Relaxed structures from a DFT study of Mn on C's site in C (Fd-3m)

They can include metastable forms and reference structures, such as a clean host or a free molecule. Learned potentials proposed many of the starting structures, and made any amorphous part.

A periodic cell (C127Mn, charge -1), relaxed in DD-RSH-CAM:
128
Lattice="7.1195 -7.1195 0 7.1195 0 7.1195 0 -7.1195 7.1195" pbc="T T T"
C 4.881 -3.99 1.325
C 3.138 -2.246 1.328
C 1.458 -0.567 1.45
C 6.559 -5.669 1.451
C 7.588 -8.486 2.249
C 5.76 -6.662 2.248
C 4.003 -4.896 2.223
C 2.229 -3.123 2.224
C 6.681 -7.568 3.112
C 4.881 -5.794 3.129
C 8.459 -5.79 3.111
C 3.118 -4.01 3.11
C 6.683 -3.99 3.13
C 1.334 -2.246 3.129
C 4.901 -2.227 3.109
C 3.137 -0.444 3.129
C 7.573 -10.236 4.002
C 5.789 -8.456 4.002
C 9.348 -8.46 4.006
C 4.007 -6.674 4.001
C 7.566 -6.677 4
C 2.229 -4.895 3.997
C 5.785 -4.897 4.005
C 4.008 -3.119 4
C 6.679 -9.347 4.891
C 4.899 -7.567 4.891
C 8.458 -7.567 4.891
C 3.137 -5.792 4.873
C 6.679 -5.787 4.892
C 10.238 -5.787 4.891
C 1.333 -3.99 4.873
C 4.901 -4.01 4.892
C 8.459 -4.008 4.891
C 3.119 -2.228 4.891
C 6.682 -2.247 4.872
C 4.881 -0.443 4.873
C 7.588 -11.99 5.752
C 5.789 -10.237 5.782
C 9.348 -10.233 5.778
C 4.008 -8.456 5.783
C 7.567 -8.457 5.781
C 11.122 -8.459 5.779
C 2.255 -6.659 5.753
C 5.787 -6.678 5.782
C 9.347 -6.678 5.781
C 4.011 -4.896 5.779
C 7.567 -4.898 5.782
C 5.784 -3.123 5.779
C 1.458 -5.67 6.552
C 6.558 -0.568 6.55
C 6.681 -11.126 6.671
C 4.899 -9.348 6.671
C 8.458 -9.347 6.671
C 3.119 -7.567 6.672
C 6.679 -7.568 6.67
C 10.238 -7.567 6.672
C 4.899 -5.787 6.671
C 8.46 -5.788 6.67
C 12.018 -5.789 6.672
C 3.137 -3.99 6.675
C 6.678 -4.008 6.671
C 10.239 -4.009 6.671
C 4.88 -2.246 6.676
C 8.459 -2.228 6.672
C 9.373 -11.991 7.543
C 12.88 -8.485 7.546
Mn 7.555 -13.797 7.56
C 5.761 -11.99 7.576
C 4.006 -10.237 7.564
C 7.566 -10.239 7.562
C 11.125 -10.236 7.557
C 2.254 -8.485 7.579
C 5.787 -8.457 7.561
C 9.346 -8.458 7.56
C 4.006 -6.679 7.56
C 7.568 -6.679 7.56
C 11.128 -6.677 7.561
C 5.788 -4.899 7.561
C 9.346 -4.898 7.561
C 7.567 -3.117 7.56
C 8.459 -11.127 8.449
C 12.018 -7.567 8.45
C 3.12 -5.789 8.449
C 6.68 -5.789 8.45
C 4.898 -4.008 8.449
C 6.678 -9.346 8.451
C 10.238 -9.347 8.451
C 4.9 -7.567 8.451
C 8.459 -7.568 8.451
C 10.238 -5.788 8.451
C 8.458 -4.008 8.451
C 6.681 -2.23 8.451
C 11.128 -12.019 9.339
C 5.785 -10.234 9.342
C 9.345 -10.237 9.339
C 12.909 -10.24 9.339
C 4.012 -8.459 9.343
C 7.567 -8.457 9.34
C 11.127 -8.456 9.339
C 5.788 -6.677 9.34
C 9.346 -6.677 9.341
C 7.566 -4.899 9.34
C 9.374 -13.816 9.367
C 7.553 -11.991 9.367
C 10.238 -11.129 10.229
C 8.459 -9.347 10.231
C 12.02 -9.347 10.229
C 6.679 -7.568 10.23
C 10.239 -7.567 10.23
C 4.898 -5.789 10.231
C 8.458 -5.787 10.23
C 6.681 -4.007 10.232
C 11.125 -13.801 11.122
C 9.345 -12.019 11.121
C 12.909 -12.019 11.118
C 7.564 -10.238 11.121
C 11.127 -10.237 11.121
C 5.784 -8.459 11.116
C 9.346 -8.456 11.119
C 7.567 -6.678 11.121
C 12.02 -11.129 12.011
C 10.237 -9.346 12.012
C 8.459 -7.566 12.01
C 6.681 -5.788 12.008
C 12.879 -13.813 12.872
C 11.127 -12.019 12.902
C 9.345 -10.239 12.903
C 7.552 -8.484 12.873

A periodic cell (C127Mn, charge -3), relaxed in DD-RSH-CAM:
128
Lattice="7.1195 -7.1195 0 7.1195 0 7.1195 0 -7.1195 7.1195" pbc="T T T"
C 4.881 -3.991 1.32
C 3.135 -2.246 1.323
C 6.566 -5.692 1.436
C 1.465 -0.599 1.49
C 7.585 -8.475 2.241
C 5.77 -6.657 2.24
C 4.005 -4.899 2.221
C 2.226 -3.123 2.226
C 6.686 -7.565 3.103
C 4.879 -5.799 3.129
C 8.456 -5.794 3.108
C 3.116 -4.009 3.109
C 6.685 -3.994 3.125
C 1.336 -2.26 3.138
C 4.901 -2.23 3.109
C 3.139 -0.44 3.131
C 7.585 -10.237 4.002
C 5.791 -8.455 4.001
C 9.347 -8.463 4.006
C 4.005 -6.67 3.999
C 7.567 -6.679 4
C 2.227 -4.893 3.995
C 5.781 -4.895 4.003
C 4.003 -3.118 4.001
C 6.681 -9.348 4.891
C 4.897 -7.568 4.891
C 8.457 -7.564 4.893
C 3.138 -5.796 4.871
C 6.675 -5.788 4.889
C 10.238 -5.79 4.893
C 1.336 -3.977 4.864
C 4.902 -4.006 4.893
C 8.458 -4.007 4.891
C 3.115 -2.227 4.893
C 6.684 -2.242 4.877
C 4.88 -0.438 4.873
C 7.585 -12.001 5.762
C 5.792 -10.238 5.782
C 9.345 -10.233 5.776
C 4.006 -8.455 5.783
C 7.568 -8.456 5.783
C 11.124 -8.455 5.781
C 2.25 -6.657 5.75
C 5.784 -6.677 5.779
C 9.344 -6.679 5.781
C 4.008 -4.894 5.777
C 7.565 -4.897 5.78
C 5.781 -3.121 5.779
C 1.462 -5.64 6.515
C 6.566 -0.544 6.564
C 6.684 -11.136 6.673
C 4.898 -9.349 6.67
C 8.456 -9.346 6.673
C 3.111 -7.565 6.673
C 6.674 -7.568 6.671
C 10.24 -7.567 6.671
C 4.896 -5.787 6.67
C 8.459 -5.786 6.671
C 12.023 -5.792 6.676
C 3.135 -3.99 6.679
C 6.676 -4.006 6.671
C 10.238 -4.009 6.671
C 4.881 -2.244 6.681
C 8.456 -2.224 6.677
C 9.369 -11.99 7.539
C 12.891 -8.47 7.539
Mn 7.647 -13.8 7.564
C 5.772 -12.005 7.582
C 4.005 -10.238 7.569
C 7.566 -10.241 7.56
C 11.124 -10.236 7.553
C 2.25 -8.486 7.582
C 5.784 -8.46 7.562
C 9.344 -8.457 7.56
C 3.999 -6.677 7.561
C 7.565 -6.68 7.559
C 11.126 -6.678 7.56
C 5.785 -4.897 7.561
C 9.347 -4.897 7.561
C 7.566 -3.116 7.562
C 8.456 -11.132 8.445
C 6.676 -9.351 8.45
C 10.237 -9.345 8.449
C 12.023 -7.563 8.446
C 3.112 -5.79 8.449
C 6.678 -5.789 8.449
C 8.456 -4.01 8.448
C 6.684 -2.219 8.448
C 4.895 -7.568 8.451
C 8.459 -7.568 8.452
C 10.241 -5.788 8.45
C 4.898 -4.007 8.45
C 11.126 -12.02 9.338
C 5.781 -10.236 9.343
C 9.342 -10.237 9.338
C 12.912 -10.238 9.338
C 4.008 -8.462 9.344
C 7.564 -8.46 9.34
C 11.126 -8.452 9.336
C 5.785 -6.678 9.341
C 9.346 -6.676 9.341
C 7.567 -4.899 9.339
C 9.37 -13.818 9.371
C 7.543 -12.003 9.358
C 10.235 -11.128 10.23
C 8.459 -9.349 10.23
C 12.02 -9.346 10.229
C 6.676 -7.567 10.231
C 10.238 -7.567 10.229
C 4.897 -5.789 10.231
C 8.457 -5.791 10.227
C 6.681 -4.006 10.23
C 11.124 -13.806 11.123
C 9.342 -12.02 11.122
C 12.911 -12.02 11.12
C 7.558 -10.237 11.121
C 11.126 -10.238 11.12
C 5.781 -8.46 11.117
C 9.342 -8.456 11.12
C 7.566 -6.676 11.121
C 12.02 -11.13 12.011
C 10.236 -9.347 12.011
C 8.455 -7.561 12.013
C 6.686 -5.791 12.018
C 12.889 -13.819 12.882
C 11.126 -12.023 12.905
C 9.341 -10.237 12.902
C 7.544 -8.472 12.882

A periodic cell (C127Mn, charge -2, net moment 1 μB), relaxed in DD-RSH-CAM:
128
Lattice="7.1195 -7.1195 0 7.1195 0 7.1195 0 -7.1195 7.1195" pbc="T T T"
C 4.884 -3.994 1.321
C 3.135 -2.248 1.325
C 6.574 -5.693 1.433
C 1.455 -0.608 1.495
C 5.769 -6.658 2.24
C 4.004 -4.897 2.221
C 2.225 -3.123 2.225
C 7.585 -8.49 2.255
C 6.679 -7.568 3.112
C 4.884 -5.797 3.124
C 8.454 -5.792 3.112
C 3.117 -4.01 3.107
C 6.684 -3.991 3.126
C 1.325 -2.252 3.136
C 4.9 -2.226 3.109
C 3.136 -0.442 3.132
C 7.575 -10.235 3.999
C 5.786 -8.454 4.003
C 9.345 -8.461 4.008
C 4.008 -6.669 3.996
C 7.563 -6.678 4
C 2.226 -4.892 3.992
C 5.784 -4.896 4.003
C 4.006 -3.117 4
C 6.676 -9.348 4.889
C 4.893 -7.567 4.89
C 8.455 -7.567 4.893
C 3.138 -5.793 4.867
C 6.675 -5.788 4.892
C 10.238 -5.787 4.891
C 1.326 -3.979 4.863
C 4.9 -4.008 4.892
C 8.457 -4.007 4.891
C 3.117 -2.224 4.893
C 6.684 -2.242 4.875
C 4.884 -0.438 4.878
C 7.586 -11.981 5.744
C 2.248 -6.649 5.744
C 5.786 -10.235 5.783
C 9.345 -10.228 5.776
C 3.999 -8.453 5.785
C 7.563 -8.457 5.781
C 11.123 -8.457 5.78
C 5.782 -6.677 5.782
C 9.344 -6.677 5.78
C 4.01 -4.894 5.777
C 7.564 -4.898 5.78
C 5.784 -3.12 5.779
C 1.476 -5.61 6.49
C 6.574 -0.547 6.574
C 6.679 -11.127 6.669
C 4.894 -9.347 6.67
C 8.455 -9.344 6.671
C 3.106 -7.562 6.674
C 6.675 -7.567 6.67
C 10.237 -7.565 6.671
C 4.895 -5.787 6.671
C 8.457 -5.787 6.67
C 12.021 -5.79 6.673
C 3.138 -3.985 6.676
C 6.676 -4.008 6.671
C 10.237 -4.008 6.671
C 4.885 -2.241 6.679
C 8.454 -2.228 6.675
Mn 7.665 -13.782 7.547
C 9.367 -11.981 7.532
C 12.888 -8.475 7.541
C 5.769 -12 7.58
C 4.006 -10.24 7.567
C 7.563 -10.238 7.558
C 11.127 -10.231 7.552
C 2.244 -8.488 7.589
C 5.783 -8.456 7.56
C 9.345 -8.456 7.56
C 3.998 -6.678 7.56
C 7.563 -6.677 7.56
C 11.129 -6.677 7.561
C 5.783 -4.897 7.561
C 9.344 -4.898 7.561
C 7.562 -3.116 7.562
C 8.454 -11.126 8.446
C 6.676 -9.346 8.449
C 8.457 -7.567 8.449
C 12.022 -7.564 8.448
C 3.107 -5.792 8.445
C 10.238 -5.788 8.449
C 4.892 -4.007 8.45
C 10.238 -9.347 8.45
C 4.895 -7.566 8.45
C 6.675 -5.787 8.45
C 8.455 -4.009 8.45
C 6.679 -2.227 8.451
C 11.118 -12.021 9.336
C 5.783 -10.234 9.34
C 9.341 -10.237 9.337
C 12.905 -10.239 9.336
C 4.009 -8.459 9.343
C 7.564 -8.456 9.339
C 11.126 -8.454 9.337
C 5.783 -6.676 9.341
C 9.345 -6.677 9.339
C 7.563 -4.897 9.34
C 9.365 -13.825 9.374
C 7.545 -11.998 9.361
C 10.233 -11.128 10.23
C 8.456 -9.347 10.23
C 12.017 -9.346 10.229
C 6.677 -7.567 10.229
C 10.238 -7.566 10.23
C 4.893 -5.787 10.23
C 8.456 -5.787 10.227
C 6.676 -4.005 10.231
C 11.126 -13.804 11.124
C 9.341 -12.021 11.121
C 12.906 -12.02 11.117
C 7.56 -10.237 11.121
C 11.123 -10.236 11.12
C 5.783 -8.457 11.117
C 9.341 -8.454 11.118
C 7.563 -6.675 11.12
C 12.018 -11.128 12.01
C 10.233 -9.345 12.011
C 8.454 -7.563 12.008
C 6.679 -5.786 12.01
C 12.888 -13.816 12.882
C 11.127 -12.019 12.904
C 9.341 -10.237 12.904
C 7.546 -8.476 12.881
